Computed properties of Au4InP (F-43m)

This crystal was modelled from Au4AlAs (F-43m; itself made from Au2Pb by substitution) by replacing Al by In, then replacing As by P.

Method
The geometry is from PBEsol (GPAW, 550 eV cutoff) under symmetry constraints. Values from the machine-learned potential MACE-MPA-0 follow a separate relaxation.

Computing times, on virtual CPUs of a shared server
Method | k-points | One run
PBEsol (GPAW) | 9×9×9 | 74 s on 2 CPUs
rSCAN (VASP) | 9×9×9 | not given
MACE-MPA-0 | n/a | under 1 s on 1 CPU
One run is the wall time to compute the 6-atom cell from scratch, at fixed geometry with those k-points, plus any analysis of its bands, orbitals and charges, which differs between methods.

A machine-learned potential finds that this structure, once disturbed, distorts and gains at least 225 meV per atom. The density of states is a broadened average over interpolated bands, and can be 20% or more from the value at the Fermi level itself. The formation energy's elemental references include orthorhombic P.

Structure
The crystal is cubic (F-43m). Its primitive cell in JSON:
{"lattice_angstrom": [[0.0, 3.8629, 3.8629], [3.8629, 0.0, 3.8629], [3.8629, 3.8629, 0.0]], "species": ["In", "P", "Au", "Au", "Au", "Au"], "fractional": [[0.0, 0.0, 0.0], [0.75, 0.75, 0.75], [0.3751, 0.3751, 0.3751], [0.8747, 0.3751, 0.3751], [0.3751, 0.8747, 0.3751], [0.3751, 0.3751, 0.8747]]}

Properties
Formation energy (eV/atom): PBEsol gives 0.234, MACE-MPA-0 gives 0.249
Volume per atom (Å³): PBEsol gives 19.21, MACE-MPA-0 gives 20.14
Density of states at E_F (states/eV per atom): PBEsol gives 0.38

It has no band gap in PBEsol, and the states at the Fermi level are mainly Au d and P p. With 11×11×11 k-points in place of 9×9×9, PBEsol gives a density of states at E_F of 0.33 states/eV per atom.

Stability
At 0 K, MACE-MPA-0 finds it unstable, with imaginary vibration at the zone centre (down to 109i cm⁻¹). In PBEsol it is unstable against its elements.